Relaxed structures: BaS

In BaS, every Ba atom was replaced by Ca or Pb. Each began in the structure of BaS, and the atoms and the lattice relaxed within its symmetry.

PbS (Fm-3m), held on the lattice of BaS, relaxed in r2SCAN (VASP):
{"group": "Fm-3m", "cell": {"a": 6.422}, "sites": [["Pb", "4a", 0, 0, 0], ["S", "4b", 0, 0, 0.5]]}
